Relaxed structures: Zn4SnGeSi2N8

Biaxial strain was applied to Zn4SnGeSi2N8 in the (001) plane. Positive strain is tensile. Indices refer to the conventional cell of the ordered crystal (P1). The atoms and the rest of the lattice relaxed, so that the only stress is the imposed one.

Zn4SnGeSi2N8 (P1), -1% biaxial strain in the (001) plane, relaxed in PBE (VASP):
16
Lattice="0.0076 -5.1794 -0.0001 5.4426 0 0.0005 0.0065 5.1686 6.5233" pbc="T T T"
N 0.966 -0.806 0.842
N 4.706 -3.104 0.945
Si 0.945 -2.544 0.856
Zn 4.559 0.021 0.865
N 1.869 -3.107 2.265
Ge 3.669 -2.575 2.442
Zn 1.81 0.034 2.448
N 3.72 -0.696 2.621
N 0.71 -0.538 4.043
Si 4.5 0.005 4.034
N 4.393 1.77 3.957
Zn 0.856 2.602 4.039
N 3.763 -0.532 5.539
Sn 1.79 0.019 5.695
Zn 3.713 2.603 5.721
N 1.692 2.08 5.877

Zn4SnGeSi2N8 (P1), -2% biaxial strain in the (001) plane, relaxed in PBE (VASP):
16
Lattice="0.0076 -5.1271 -0.0002 5.3876 0 0.001 0.007 5.1166 6.5757" pbc="T T T"
N 0.964 -0.789 0.85
Si 0.934 -2.52 0.863
Zn 4.503 0.017 0.874
N 4.645 -3.071 0.954
N 1.839 -3.074 2.281
Ge 3.631 -2.55 2.463
Zn 1.787 0.031 2.467
N 3.69 -0.684 2.645
N 4.342 1.76 3.988
N 0.719 -0.532 4.075
Si 4.457 0.004 4.066
Zn 0.855 2.568 4.069
N 3.739 -0.524 5.58
Sn 1.77 0.011 5.741
Zn 3.682 2.57 5.768
N 1.668 2.065 5.928

Zn4SnGeSi2N8 (P1), -3% biaxial strain in the (001) plane, relaxed in PBE (VASP):
16
Lattice="0.0075 -5.0747 -0.0004 5.3327 0 0.0014 0.0074 5.0645 6.633" pbc="T T T"
Si 0.923 -2.497 0.87
N 0.963 -0.772 0.858
Zn 4.446 0.012 0.883
N 4.584 -3.038 0.964
N 1.809 -3.04 2.298
Ge 3.594 -2.526 2.484
Zn 1.763 0.027 2.489
N 3.661 -0.671 2.671
N 4.288 1.749 4.021
N 0.728 -0.524 4.109
Si 4.413 0.003 4.101
Zn 0.855 2.534 4.102
N 3.716 -0.516 5.626
Sn 1.749 0.003 5.792
Zn 3.653 2.537 5.818
N 1.643 2.05 5.984

Zn4SnGeSi2N8 (P1), -3% biaxial strain in the (001) plane, other dimensions held, relaxed in PBE (VASP):
16
Lattice="0.0075 -5.0747 0 5.3327 0 0 0.0058 5.0641 6.4756" pbc="T T T"
Si 0.921 -2.494 0.848
N 0.945 -0.777 0.842
N 4.593 -3.045 0.934
Zn 4.448 0.018 0.86
N 1.818 -3.045 2.251
Ge 3.591 -2.523 2.425
Zn 1.77 0.036 2.43
N 3.645 -0.674 2.599
N 4.3 1.744 3.932
N 0.714 -0.534 4.007
Si 4.413 0.004 4.005
Zn 0.851 2.538 4.005
N 3.706 -0.524 5.505
Sn 1.755 0.012 5.654
Zn 3.648 2.542 5.681
N 1.656 2.05 5.828
